Relaxed structures: Fe2P2O7

In Fe2P2O7, one P atom in 6 was replaced by Si, Ge or Sb. All runs used one cell of 33 atoms, in which the atoms and the lattice relaxed.

Si substituting for P in Fe2P2O7 (C2/m), 1 in 6, spin-polarized, relaxed in r2SCAN (doubtful: the cells may differ in a second way, such as a distortion that only some of them made, so their differences needn't come from the stated change):
33
Lattice="-2.9573 -3.8364 -5.1071 5.2748 -5.2427 0.0148 -5.2715 -1.4797 5.033" pbc="T T T"
P 0.135 -6.733 -4.673
O 0.971 -7.737 -3.904
O -0.752 -5.944 -3.623
O -2.286 -4.048 -3.207
P -1.431 -5.096 -2.493
Fe 1.621 -7.917 -1.955
O -2.285 -6.075 -1.685
O -4.736 -4.474 -1.662
O -0.291 -4.49 -1.687
O 2.194 -6.051 -1.543
O -0.495 -1.992 -0.462
O -1.755 -8.816 -0.446
O -4.301 -7.193 -0.39
O 0.197 -7.216 -0.417
O -2.53 -3.528 -0.404
O 2.015 -3.548 -0.434
Fe 0.899 -5.297 -0.12
Fe -3.652 -5.27 -0.021
P -0.667 -8.177 0.403
P -1.355 -2.948 0.368
O -5.077 -3.99 1.083
O -0.494 -4.011 1.054
O -1.406 -7.368 1.481
O -1.996 -2.085 1.518
O 1.561 -5.518 1.842
O -3.079 -5.395 1.887
Si -2.155 -6.493 2.647
P -2.858 -1.287 2.581
Fe -4.373 -4.239 3.008
Fe 0.113 -4.195 3.061
O -3.713 -2.293 3.343
O -0.917 -5.872 3.474
Fe -5.16 -1.492 4.954

Si substituting for P in Fe2P2O7 (C2/m), 1 in 6, spin-polarized, relaxed in PBEsol (doubtful: the cells may differ in a second way, such as a distortion that only some of them made, so their differences needn't come from the stated change):
33
Lattice="-3.1034 -3.8264 -5.0937 5.3854 -5.1145 0.0156 -5.3821 -1.4448 4.9098" pbc="T T T"
P 0.074 -6.645 -4.661
O 0.924 -7.643 -3.882
O -0.897 -5.891 -3.657
O -2.415 -3.973 -3.225
P -1.563 -5.034 -2.514
Fe 1.613 -7.811 -1.956
O -2.414 -6.013 -1.693
O -4.908 -4.429 -1.706
O -0.389 -4.441 -1.725
O 2.196 -5.965 -1.528
O -1.789 -8.683 -0.544
O -4.459 -7.063 -0.492
O 0.159 -7.051 -0.483
O -2.591 -3.489 -0.456
O 2.119 -3.494 -0.466
O -0.539 -1.937 -0.499
Fe 0.862 -5.099 -0.218
Fe -3.771 -5.166 -0.117
P -0.704 -8.025 0.333
P -1.41 -2.9 0.327
O -5.225 -3.964 1.024
O -0.538 -3.961 1.022
O -1.497 -7.233 1.387
O -2.08 -2.045 1.467
O -3.187 -5.269 1.775
O 1.597 -5.333 1.804
Si -2.26 -6.361 2.55
P -2.92 -1.239 2.54
Fe -4.521 -4.254 2.972
Fe 0.166 -4.208 2.997
O -3.787 -2.247 3.311
O -0.997 -5.745 3.369
Fe -5.218 -1.415 4.726

Si substituting for P in Fe2P2O7 (C2/m), 1 in 6, spin-polarized, relaxed in r2SCAN+rVV10 (doubtful: the cells may differ in a second way, such as a distortion that only some of them made, so their differences needn't come from the stated change):
33
Lattice="-2.9548 -3.8297 -5.0982 5.2508 -5.223 0.0182 -5.2475 -1.4775 5.0131" pbc="T T T"
P 0.122 -6.719 -4.67
O 0.959 -7.724 -3.9
O -0.765 -5.931 -3.619
O -2.287 -4.029 -3.195
P -1.431 -5.08 -2.485
Fe 1.612 -7.893 -1.957
O -2.286 -6.055 -1.674
O -4.72 -4.462 -1.66
O -0.288 -4.477 -1.683
O 2.181 -6.035 -1.534
O -1.762 -8.794 -0.454
O -0.494 -1.985 -0.468
O -4.29 -7.177 -0.406
O 0.19 -7.196 -0.429
O -2.528 -3.52 -0.408
O 1.999 -3.54 -0.437
Fe 0.889 -5.284 -0.115
Fe -3.638 -5.263 -0.028
P -0.671 -8.158 0.392
P -1.353 -2.942 0.362
O -0.493 -4.005 1.049
O -5.06 -3.991 1.069
O -1.404 -7.348 1.472
O -1.987 -2.078 1.513
O 1.55 -5.49 1.841
O -3.067 -5.375 1.874
Si -2.148 -6.472 2.638
P -2.847 -1.279 2.577
Fe -4.36 -4.223 2.992
Fe 0.111 -4.176 3.049
O -3.7 -2.286 3.339
O -0.91 -5.852 3.463
Fe -5.138 -1.493 4.939

Ge substituting for P in Fe2P2O7 (C2/m), 1 in 6, spin-polarized, relaxed in r2SCAN (doubtful: the cells may differ in a second way, such as a distortion that only some of them made, so their differences needn't come from the stated change):
33
Lattice="-3.0422 -3.8429 -5.1158 5.3449 -5.2235 0.0402 -5.3415 -1.4988 5.0076" pbc="T T T"
P 0.058 -6.719 -4.655
O 0.881 -7.674 -3.822
O -1.004 -6 -3.696
O -2.378 -4.031 -3.189
P -1.521 -5.108 -2.508
Fe -2.828 -8.029 -2.071
Fe 1.594 -7.937 -1.928
O -0.318 -4.55 -1.766
O -2.377 -6.063 -1.663
O -4.846 -4.504 -1.702
O 2.173 -6.101 -1.431
O 0.176 -7.238 -0.45
O 2.11 -3.588 -0.486
O -0.509 -2.022 -0.498
O -1.799 -8.798 -0.423
O -2.553 -3.553 -0.437
O -4.462 -7.151 -0.332
Fe -8.172 -5.373 -0.184
Fe -3.75 -5.258 -0.057
Fe 0.845 -5.304 -0.111
P -1.381 -2.971 0.338
P -0.688 -8.176 0.405
O -5.168 -4.035 1.027
O -0.508 -4.037 1.016
O -1.339 -7.349 1.507
O -2.017 -2.108 1.487
O 1.604 -5.517 1.842
O -3.17 -5.293 1.844
P -2.886 -1.309 2.551
Ge -2.204 -6.42 2.745
Fe -4.498 -4.248 2.978
O -3.74 -2.313 3.317
O -0.809 -5.81 3.557

Ge substituting for P in Fe2P2O7 (C2/m), 1 in 6, spin-polarized, relaxed in PBEsol (doubtful: the cells may differ in a second way, such as a distortion that only some of them made, so their differences needn't come from the stated change):
33
Lattice="-3.129 -3.8257 -5.0927 5.5045 -5.12 -0.0244 -5.5013 -1.408 4.9262" pbc="T T T"
P 0.059 -6.588 -4.604
O -1.183 -5.965 -3.774
O 0.852 -7.504 -3.708
O -2.49 -3.959 -3.233
P -1.638 -5.053 -2.559
Fe -2.785 -7.952 -2.212
Fe 1.599 -7.819 -1.882
O -0.375 -4.53 -1.864
O -2.489 -6.005 -1.696
O -5.043 -4.441 -1.742
O 2.282 -6.002 -1.435
O -1.815 -8.641 -0.54
O 0.171 -7.062 -0.548
O -2.567 -3.526 -0.525
O 2.308 -3.537 -0.543
O -0.529 -1.97 -0.55
O -4.65 -6.879 -0.308
Fe -8.288 -5.32 -0.319
Fe 0.895 -5.078 -0.31
Fe -3.904 -5.037 -0.102
P -0.704 -7.998 0.316
P -1.408 -2.915 0.287
O -5.333 -3.968 0.997
O -0.528 -3.982 0.961
O -1.38 -7.178 1.408
O -2.11 -2.068 1.416
O 1.643 -5.373 1.701
O -3.22 -5.114 1.767
P -2.989 -1.271 2.478
Ge -2.217 -6.226 2.676
Fe -4.608 -4.293 2.969
O -3.86 -2.278 3.246
O -0.778 -5.623 3.478

Ge substituting for P in Fe2P2O7 (C2/m), 1 in 6, spin-polarized, relaxed in r2SCAN+rVV10 (doubtful: the cells may differ in a second way, such as a distortion that only some of them made, so their differences needn't come from the stated change):
33
Lattice="-3.0413 -3.835 -5.1052 5.3219 -5.2011 0.0441 -5.3186 -1.4963 4.9849" pbc="T T T"
P 0.052 -6.707 -4.655
O 0.874 -7.663 -3.822
O -1.01 -5.987 -3.695
O -2.374 -4.015 -3.183
P -1.518 -5.093 -2.505
Fe -2.833 -7.998 -2.073
Fe 1.579 -7.905 -1.925
O -0.314 -4.537 -1.765
O -2.373 -6.046 -1.658
O -4.834 -4.489 -1.698
O 2.162 -6.083 -1.418
O 0.163 -7.212 -0.459
O 2.099 -3.582 -0.494
O -0.51 -2.015 -0.505
O -1.811 -8.77 -0.428
O -4.445 -7.136 -0.356
O -2.555 -3.544 -0.442
Fe -8.153 -5.366 -0.188
Fe 0.831 -5.29 -0.104
Fe -3.742 -5.246 -0.06
P -1.381 -2.964 0.331
P -0.699 -8.15 0.397
O -5.158 -4.033 1.015
O -0.509 -4.03 1.009
O -1.34 -7.322 1.501
O -2.006 -2.099 1.483
O 1.593 -5.486 1.84
O -3.157 -5.267 1.83
P -2.876 -1.3 2.547
Ge -2.201 -6.391 2.741
Fe -4.489 -4.227 2.959
O -3.728 -2.306 3.313
O -0.803 -5.788 3.544

Sb substituting for P in Fe2P2O7 (C2/m), 1 in 6, spin-polarized, relaxed in r2SCAN (doubtful: the cells may differ in a second way, such as a distortion that only some of them made, so their differences needn't come from the stated change):
33
Lattice="-3.2813 -3.8734 -5.1562 5.6413 -5.0872 -0.0236 -5.6381 -1.3997 4.8946" pbc="T T T"
P 0.013 -6.585 -4.627
O -1.296 -6.01 -3.86
O 0.775 -7.487 -3.714
O -2.571 -3.996 -3.271
P -1.711 -5.085 -2.628
Fe -2.823 -7.923 -2.31
O -0.436 -4.586 -1.964
Fe 1.557 -7.974 -1.864
O -5.351 -4.511 -1.861
O -2.57 -6.007 -1.761
O 2.261 -6.051 -1.394
O -1.904 -8.609 -0.567
O 0.088 -7.061 -0.606
O -2.597 -3.531 -0.558
O 2.467 -3.526 -0.554
O -0.587 -1.977 -0.576
Fe -8.463 -5.388 -0.37
Fe 0.817 -5.055 -0.353
O -4.864 -6.856 -0.344
Fe -4.083 -4.943 -0.296
P -0.774 -7.995 0.25
P -1.468 -2.919 0.256
O -5.552 -3.99 0.932
O -0.586 -3.981 0.928
O -1.418 -7.157 1.367
O -2.168 -2.077 1.378
O 1.672 -5.389 1.623
O -3.378 -5.028 1.681
P -3.101 -1.306 2.406
Sb -2.29 -6.132 2.733
Fe -4.822 -4.306 2.928
O -3.969 -2.315 3.159
O -0.663 -5.574 3.475

Sb substituting for P in Fe2P2O7 (C2/m), 1 in 6, spin-polarized, relaxed in PBEsol (doubtful: the cells may differ in a second way, such as a distortion that only some of them made, so their differences needn't come from the stated change):
33
Lattice="-3.2846 -3.8641 -5.1438 5.72 -5.0658 -0.0769 -5.7168 -1.3426 4.889" pbc="T T T"
P 0.052 -6.546 -4.625
O -1.26 -5.973 -3.861
O 0.823 -7.456 -3.714
O -2.577 -3.974 -3.318
P -1.717 -5.05 -2.632
Fe -2.757 -7.919 -2.366
Fe 1.584 -7.872 -1.877
O -5.324 -4.477 -1.866
O -0.449 -4.531 -1.941
O -2.576 -6.01 -1.79
O 2.245 -6.019 -1.422
O -1.802 -8.617 -0.709
O 0.116 -6.976 -0.629
O -2.621 -3.523 -0.597
O 2.494 -3.495 -0.563
O -0.606 -1.937 -0.593
O -4.895 -6.76 -0.356
Fe -8.476 -5.338 -0.423
Fe 0.862 -4.983 -0.393
Fe -4.135 -4.879 -0.244
P -0.755 -7.936 0.198
P -1.488 -2.898 0.235
O -0.605 -3.959 0.926
O -5.603 -3.931 0.965
O -1.567 -7.154 1.24
O -2.238 -2.062 1.347
O 1.724 -5.311 1.587
O -3.473 -4.958 1.662
P -3.109 -1.264 2.411
Sb -2.301 -6.063 2.693
Fe -4.856 -4.26 2.944
O -3.995 -2.266 3.182
O -0.605 -5.501 3.441

Sb substituting for P in Fe2P2O7 (C2/m), 1 in 6, spin-polarized, relaxed in r2SCAN+rVV10 (doubtful: the cells may differ in a second way, such as a distortion that only some of them made, so their differences needn't come from the stated change):
33
Lattice="-3.2839 -3.8662 -5.1466 5.6214 -5.0573 -0.0233 -5.6182 -1.3917 4.8658" pbc="T T T"
P -0.008 -6.564 -4.623
O -1.322 -5.99 -3.858
O 0.753 -7.466 -3.711
O -2.58 -3.968 -3.257
P -1.719 -5.062 -2.621
Fe -2.831 -7.885 -2.317
O -0.434 -4.573 -1.971
Fe 1.551 -7.945 -1.874
O -5.357 -4.492 -1.861
O -2.579 -5.978 -1.748
O 2.257 -6.033 -1.392
O -1.927 -8.56 -0.565
O 0.08 -7.031 -0.633
O -2.587 -3.52 -0.568
O 2.446 -3.51 -0.558
O -0.583 -1.965 -0.585
O -4.867 -6.828 -0.37
Fe -8.451 -5.374 -0.381
Fe 0.809 -5.035 -0.36
Fe -4.069 -4.929 -0.318
P -0.777 -7.961 0.232
P -1.462 -2.907 0.248
O -5.54 -3.993 0.907
O -0.582 -3.969 0.92
O -1.381 -7.113 1.362
O -2.155 -2.064 1.371
O 1.657 -5.354 1.606
O -3.362 -5 1.652
P -3.096 -1.298 2.392
Sb -2.281 -6.1 2.712
Fe -4.81 -4.288 2.899
O -3.964 -2.31 3.141
O -0.666 -5.533 3.465
